B4NP2As (Cm)

The starting structure is that of BN (R3m), with 1/2 of the N replaced by P and 1/4 of the N replaced by As in one ordered arrangement.

How was it computed?
Structure relaxed by r2SCAN in our DFT code. Relaxed separately: PBEsol (our DFT code) and the machine-learned potential PET-MAD-S 1.6.

Computing times, on virtual CPUs of a shared AMD EPYC server
Method | k-points | One run
r2SCAN (our DFT code) | 15×15×4 | 2.2 min on 1 CPU
r2SCAN (VASP) | 15×15×4 | not given
PBEsol (our DFT code) | 15×15×4 | 1.7 min on 1 CPU
r2SCAN (our DFT code, second run) | 15×15×4 | 92 s on 1 CPU
TM (VASP) | 15×15×4 | not given
HSE06 (our DFT code) | 14×14×4 | 2.2 min on 6 CPUs
PET-MAD-S 1.6 | n/a | under 1 s on 1 CPU
One run is the wall time to compute the 8-atom cell from scratch, at fixed geometry with those k-points, plus any analysis of its bands, orbitals and charges, which differs between methods.

The formation energy's elemental references include orthorhombic P. The density of states is a broadened average over interpolated bands, and can be 20% or more from the value at the Fermi level itself.

Where are the atoms?
The crystal is monoclinic (Cm). Its primitive cell in extended XYZ format, in Å:
8
Lattice="2.8655 -1.5074 -0.2611 2.8655 1.5074 -0.2611 -2.1473 0 10.4687" pbc="T T T"
B 3.415 0 9.727
B 1.946 0 2.427
B 4.102 0 4.891
B 1.34 0 7.31
N 4.208 0 6.449
P 2.159 0 4.352
P 1.473 0 9.251
As 0.02 0 1.843

What does the calculation predict?
Formation energy (eV/atom): r2SCAN gives −0.207, PBEsol gives −0.187, PET-MAD-S 1.6 gives −0.221
Volume per atom (Å³): r2SCAN gives 11.09, PBEsol gives 10.98, PET-MAD-S 1.6 gives 11.08
Bulk modulus (GPa): PBEsol gives 175
Density of states at E_F (states/eV per atom): r2SCAN gives 0.05, PBEsol gives 0.06
Shear modulus (GPa): PBEsol gives 115
Debye temperature from elasticity (K): PBEsol gives 831
Highest phonon at Γ (cm⁻¹): PBEsol gives 997, PET-MAD-S 1.6 gives 1040

It has no band gap in r2SCAN, and the states at the Fermi level are mainly B p.

What is known of its stability?
At 0 K, PBEsol finds no imaginary vibration at the zone centre, though PET-MAD-S 1.6 finds it unstable, with imaginary vibration at the zone centre (down to 98i cm⁻¹).